Relaxed structures: EuO

Films of EuO with (001) faces were cut to different thicknesses. Each has the bulk's composition, and bare surfaces. The in-plane lattice was held at the bulk's, and all atoms relaxed.

The (001) surface of EuO (Fm-3m), 5.1 Å film, spin-polarized, relaxed in PBE (VASP):
4
Lattice="3.5756 0 0 0 3.5756 0 0 0 15.528" pbc="T T F"
Eu 1.788 1.788 6.48
O 0 0 6.695
O 1.788 1.788 8.833
Eu 0 0 9.048
